Crystal record: Sb8Te3S9 (Pm)

This crystal was modelled from Sb2S3 (Pnma) by replacing 25% of the S by Te in an ordered pattern.

Structure relaxed by r2SCAN+D3(BJ) in our DFT code. Also run on that structure: the hybrid HSE06+D3(BJ) (VASP). Relaxed separately: rVV10 (our DFT code).

Computing times, on virtual CPUs of a shared Intel Xeon server
Method | k-points | One run
r2SCAN+D3(BJ) (our DFT code) | 2×5×2 | 1.9 min on 4 CPUs
rVV10 (our DFT code) | 2×5×2 | 2.6 min on 2 CPUs
HSE06+D3(BJ) (VASP) | 1×3×1 | not given
One run is the wall time to compute the 20-atom cell from scratch, at fixed geometry with those k-points, plus any analysis of its bands, orbitals and charges, which differs between methods.

Spin-orbit coupling is left out of the properties listed below, though the crystal holds Sb and Te. The formation energy's elemental references include the S8 molecule.

Method | Band gap (eV) | Formation energy (eV/atom) | Volume per atom (Å³) | Harmonic-mean electron mass (m_e)
r2SCAN+D3(BJ) | 0.79 | −0.295 | 26.89 | 0.429
HSE06+D3(BJ) | 1.06 | n/a | n/a | n/a
rVV10 | 0.55 | −0.300 | 27.89 | n/a

In r2SCAN+D3(BJ) the gap is indirect; the valence edge is mainly Te p and S p.

At 0 K, r2SCAN+D3(BJ) finds no imaginary vibration at the zone centre, though rVV10 finds a vibration that is very soft or unstable. Its r2SCAN+D3(BJ) energy of mixing from Sb2S3 and Sb2Te3 in the Pnma structure is +22 meV/atom.

The crystal is monoclinic (Pm). Its primitive cell in extended XYZ format, in Å:
20
Lattice="12.0925 0 0.0657 0 3.9376 0 0.064 0 11.2959" pbc="T T T"
S 0.489 0.984 7.024
S 11.701 2.953 4.257
S 5.53 2.953 1.366
S 6.565 0.984 9.859
S 3.63 2.953 9.272
S 4.557 0.984 6.44
S 7.402 2.953 5.106
S 1.427 2.953 0.569
S 10.813 0.984 10.705
Te 2.788 0.984 3.417
Te 9.422 2.953 7.907
Te 8.723 0.984 2.245
Sb 0.393 0.984 1.842
Sb 11.858 2.953 9.44
Sb 5.603 2.953 7.715
Sb 6.356 0.984 3.879
Sb 4.381 0.984 10.97
Sb 7.743 2.953 0.291
Sb 1.771 2.953 5.366
Sb 10.411 0.984 5.948